Relaxed structures: NiTiO3

A uniaxial stress strained NiTiO3 along [1-100]. Positive strain is tensile. The atoms and the rest of the lattice relaxed, so that the only stress is the imposed one.

NiTiO3 (R-3), -2.4% uniaxial strain along [1-100], spin-polarized, relaxed in PBE (VASP):
{"group": "P-1", "cell": {"a": 4.987, "b": 4.988, "c": 5.448, "alpha": 63.3, "beta": 63.15, "gamma": 61.71}, "sites": [["Ni", "2i", 0.3485, 0.3463, 0.9558], ["O", "2i", 0.0524, 0.4424, 0.7417], ["O", "2i", 0.2346, 0.9453, 0.2566], ["O", "2i", 0.436, 0.766, 0.741], ["Ti", "2i", 0.1473, 0.1445, 0.5692]]}

NiTiO3 (R-3), -1.2% uniaxial strain along [1-100], spin-polarized, relaxed in PBE (VASP):
{"group": "P-1", "cell": {"a": 5.026, "b": 5.026, "c": 5.453, "alpha": 62.82, "beta": 62.74, "gamma": 60.85}, "sites": [["Ni", "2i", 0.3485, 0.3475, 0.9549], ["O", "2i", 0.0532, 0.4401, 0.742], ["O", "2i", 0.2343, 0.9458, 0.2571], ["O", "2i", 0.4371, 0.7659, 0.7416], ["Ti", "2i", 0.1454, 0.1439, 0.5694]]}

NiTiO3 (R-3), +1.2% uniaxial strain along [1-100], spin-polarized, relaxed in PBE (VASP):
{"group": "P-1", "cell": {"a": 5.04, "b": 5.105, "c": 5.443, "alpha": 90.52, "beta": 117.51, "gamma": 119.58}, "sites": [["Ni", "2i", 0.3033, 0.6519, 0.9536], ["O", "2i", 0.1785, 0.2329, 0.7424], ["O", "2i", 0.2048, 0.4387, 0.2585], ["O", "2i", 0.4911, 0.0524, 0.2571], ["Ti", "2i", 0.287, 0.1456, 0.4301]]}

NiTiO3 (R-3), +2.4% uniaxial strain along [1-100], spin-polarized, relaxed in PBE (VASP):
{"group": "P-1", "cell": {"a": 5.015, "b": 5.145, "c": 5.43, "alpha": 62.2, "beta": 62.63, "gamma": 60.83}, "sites": [["Ni", "2i", 0.3487, 0.3476, 0.953], ["O", "2i", 0.0549, 0.7681, 0.7427], ["O", "2i", 0.2338, 0.5605, 0.2592], ["O", "2i", 0.4393, 0.051, 0.7436], ["Ti", "2i", 0.1394, 0.1476, 0.5703]]}

NiTiO3 (R-3), +2.4% uniaxial strain along [1-100], other dimensions held, spin-polarized, relaxed in PBE (VASP):
{"group": "P-1", "cell": {"a": 5.066, "b": 5.157, "c": 5.467, "alpha": 62.22, "beta": 62.4, "gamma": 60.58}, "sites": [["Ni", "2i", 0.3499, 0.3478, 0.9536], ["O", "2i", 0.053, 0.4387, 0.7408], ["O", "2i", 0.2321, 0.9489, 0.2572], ["O", "2i", 0.4353, 0.7692, 0.742], ["Ti", "2i", 0.1428, 0.146, 0.5707]]}
